Relaxed structures: GaAl2P3

Hydrostatic pressure was applied to GaAl2P3. The atoms and the lattice relaxed at each pressure.

GaAl2P3 (P3m1), relaxed in MS0 (VASP):
{"group": "P3m1", "cell": {"a": 3.877, "c": 9.482}, "sites": [["Al", "1b", "1/3", "2/3", 0.0011], ["Al", "1c", "2/3", "1/3", 0.6672], ["Ga", "1a", 0, 0, 0.3318], ["P", "1a", 0, 0, 0.0827], ["P", "1b", "1/3", "2/3", 0.7507], ["P", "1c", "2/3", "1/3", 0.4166]]}

GaAl2P3 (P3m1), relaxed in WC (SIESTA):
{"group": "P3m1", "cell": {"a": 3.88, "c": 9.499}, "sites": [["Al", "1b", "1/3", "2/3", 0.0004], ["Al", "1c", "2/3", "1/3", 0.6667], ["Ga", "1a", 0, 0, 0.3332], ["P", "1a", 0, 0, 0.083], ["P", "1b", "1/3", "2/3", 0.7499], ["P", "1c", "2/3", "1/3", 0.4169]]}

GaAl2P3 (P3m1), at 2 GPa, relaxed in LDA (GPAW):
{"group": "P3m1", "cell": {"a": 3.819, "c": 9.346}, "sites": [["Al", "1b", "1/3", "2/3", 0.0002], ["Al", "1c", "2/3", "1/3", 0.667], ["Ga", "1a", 0, 0, 0.3331], ["P", "1a", 0, 0, 0.0825], ["P", "1b", "1/3", "2/3", 0.7499], ["P", "1c", "2/3", "1/3", 0.4174]]}

GaAl2P3 (P3m1), at 2 GPa, relaxed in MS0 (VASP):
{"group": "P3m1", "cell": {"a": 3.85, "c": 9.419}, "sites": [["Al", "1b", "1/3", "2/3", 0.0011], ["Al", "1c", "2/3", "1/3", 0.667], ["Ga", "1a", 0, 0, 0.3319], ["P", "1a", 0, 0, 0.0829], ["P", "1b", "1/3", "2/3", 0.7506], ["P", "1c", "2/3", "1/3", 0.4165]]}

GaAl2P3 (P3m1), at 2 GPa, relaxed in WC (SIESTA):
{"group": "P3m1", "cell": {"a": 3.851, "c": 9.427}, "sites": [["Al", "1b", "1/3", "2/3", 0.0004], ["Al", "1c", "2/3", "1/3", 0.6667], ["Ga", "1a", 0, 0, 0.3332], ["P", "1a", 0, 0, 0.0831], ["P", "1b", "1/3", "2/3", 0.7498], ["P", "1c", "2/3", "1/3", 0.4168]]}

GaAl2P3 (P3m1), at 4 GPa, relaxed in r2SCAN (VASP):
{"group": "P3m1", "cell": {"a": 3.813, "c": 9.337}, "sites": [["Al", "1b", "1/3", "2/3", 0.0005], ["Al", "1c", "2/3", "1/3", 0.6665], ["Ga", "1a", 0, 0, 0.3332], ["P", "1a", 0, 0, 0.0833], ["P", "1b", "1/3", "2/3", 0.7499], ["P", "1c", "2/3", "1/3", 0.4166]]}

GaAl2P3 (P3m1), at 4 GPa, relaxed in PBEsol (Quantum ESPRESSO):
{"group": "P3m1", "cell": {"a": 3.807, "c": 9.321}, "sites": [["Al", "1b", "1/3", "2/3", 0.0005], ["Al", "1c", "2/3", "1/3", 0.6664], ["Ga", "1a", 0, 0, 0.3334], ["P", "1a", 0, 0, 0.0837], ["P", "1b", "1/3", "2/3", 0.7498], ["P", "1c", "2/3", "1/3", 0.4162]]}

GaAl2P3 (P3m1), at 4 GPa, relaxed in LDA (GPAW):
{"group": "P3m1", "cell": {"a": 3.794, "c": 9.286}, "sites": [["Al", "1b", "1/3", "2/3", 0.0002], ["Al", "1c", "2/3", "1/3", 0.667], ["Ga", "1a", 0, 0, 0.3331], ["P", "1a", 0, 0, 0.0824], ["P", "1b", "1/3", "2/3", 0.7499], ["P", "1c", "2/3", "1/3", 0.4174]]}

GaAl2P3 (P3m1), at 4 GPa, relaxed in MS0 (VASP):
{"group": "P3m1", "cell": {"a": 3.828, "c": 9.313}, "sites": [["Al", "1b", "1/3", "2/3", 0.0007], ["Al", "1c", "2/3", "1/3", 0.6665], ["Ga", "1a", 0, 0, 0.3343], ["P", "1a", 0, 0, 0.0831], ["P", "1b", "1/3", "2/3", 0.7493], ["P", "1c", "2/3", "1/3", 0.4161]]}

GaAl2P3 (P3m1), at 4 GPa, relaxed in WC (SIESTA):
{"group": "P3m1", "cell": {"a": 3.824, "c": 9.362}, "sites": [["Al", "1b", "1/3", "2/3", 0.0004], ["Al", "1c", "2/3", "1/3", 0.6666], ["Ga", "1a", 0, 0, 0.3332], ["P", "1a", 0, 0, 0.0832], ["P", "1b", "1/3", "2/3", 0.7498], ["P", "1c", "2/3", "1/3", 0.4168]]}

GaAl2P3 (P3m1), at 8 GPa, relaxed in r2SCAN (VASP):
{"group": "P3m1", "cell": {"a": 3.769, "c": 9.227}, "sites": [["Al", "1b", "1/3", "2/3", 0.0004], ["Al", "1c", "2/3", "1/3", 0.6665], ["Ga", "1a", 0, 0, 0.3333], ["P", "1a", 0, 0, 0.0834], ["P", "1b", "1/3", "2/3", 0.7498], ["P", "1c", "2/3", "1/3", 0.4165]]}

GaAl2P3 (P3m1), at 8 GPa, relaxed in PBEsol (Quantum ESPRESSO):
{"group": "P3m1", "cell": {"a": 3.761, "c": 9.208}, "sites": [["Al", "1b", "1/3", "2/3", 0.0005], ["Al", "1c", "2/3", "1/3", 0.6663], ["Ga", "1a", 0, 0, 0.3335], ["P", "1a", 0, 0, 0.0838], ["P", "1b", "1/3", "2/3", 0.7498], ["P", "1c", "2/3", "1/3", 0.4161]]}

GaAl2P3 (P3m1), at 8 GPa, relaxed in LDA (GPAW):
{"group": "P3m1", "cell": {"a": 3.751, "c": 9.178}, "sites": [["Al", "1b", "1/3", "2/3", 0.0001], ["Al", "1c", "2/3", "1/3", 0.6671], ["Ga", "1a", 0, 0, 0.3331], ["P", "1a", 0, 0, 0.0823], ["P", "1b", "1/3", "2/3", 0.7498], ["P", "1c", "2/3", "1/3", 0.4175]]}

GaAl2P3 (P3m1), at 8 GPa, relaxed in MS0 (VASP):
{"group": "P3m1", "cell": {"a": 3.78, "c": 9.214}, "sites": [["Al", "1b", "1/3", "2/3", 0.0007], ["Al", "1c", "2/3", "1/3", 0.6663], ["Ga", "1a", 0, 0, 0.3341], ["P", "1a", 0, 0, 0.0835], ["P", "1b", "1/3", "2/3", 0.7494], ["P", "1c", "2/3", "1/3", 0.4158]]}

GaAl2P3 (P3m1), at 8 GPa, relaxed in WC (SIESTA):
{"group": "P3m1", "cell": {"a": 3.777, "c": 9.246}, "sites": [["Al", "1b", "1/3", "2/3", 0.0004], ["Al", "1c", "2/3", "1/3", 0.6666], ["Ga", "1a", 0, 0, 0.3333], ["P", "1a", 0, 0, 0.0832], ["P", "1b", "1/3", "2/3", 0.7498], ["P", "1c", "2/3", "1/3", 0.4167]]}
